LaZnSb2 (P4/nmm)

LaZnSb2 was derived from LaAgSb2 (P4/nmm) by replacing Ag by Zn.

How was it computed?
VASP relaxed the cell in PBEsol, with PBE PAW potentials (Zn, Sb, La), a 450 eV cutoff, Gaussian smearing of 0.1 eV. A copy was also relaxed with the machine-learned potential MACE-MPA-0.

Computing times, on virtual CPUs of a shared Intel Xeon server
Method | k-points | One run
PBEsol (VASP) | 8×8×3 | 2.9 min on 1 CPU
r2SCAN (VASP) | 8×8×3 | 8.1 min on 2 CPUs
MACE-MPA-0 | n/a | under 1 s on 1 CPU
One run is the wall time to compute the 8-atom cell from scratch, at fixed geometry with those k-points, plus any analysis of its bands, orbitals and charges, which differs between methods.

The density of states is a broadened average over interpolated bands, and can be 20% or more from the value at the Fermi level itself.

Where are the atoms?
The crystal is tetragonal (P4/nmm). Its primitive cell in POSCAR format:
LaZnSb2
1.0
4.5016 0 0
0 4.5016 0
0 0 9.9282
Zn Sb La
2 4 2
Direct
0 0 0
0.5 0.5 0
0 0.5 0.838
0.5 0 0.162
0 0 0.5
0.5 0.5 0.5
0 0.5 0.2574
0.5 0 0.7426

What is known of its stability?
At 0 K, local-orbital LDA in the program CP2K finds no imaginary vibration at the zone centre, though MACE-MPA-0 finds it unstable against strain.

What does the calculation predict?
Formation energy (eV/atom): PBEsol gives −0.671, MACE-MPA-0 gives −0.681
Volume per atom (Å³): PBEsol gives 25.15, MACE-MPA-0 gives 26.75
Density of states at E_F (states/eV per atom): PBEsol gives 0.41
Highest phonon at Γ (cm⁻¹): MACE-MPA-0 gives 162

It has no band gap in PBEsol. PBEsol in the program GPAW has no result, as it didn't converge within the allowed steps. LDA in the program GPAW has no result, as it didn't converge within the allowed steps.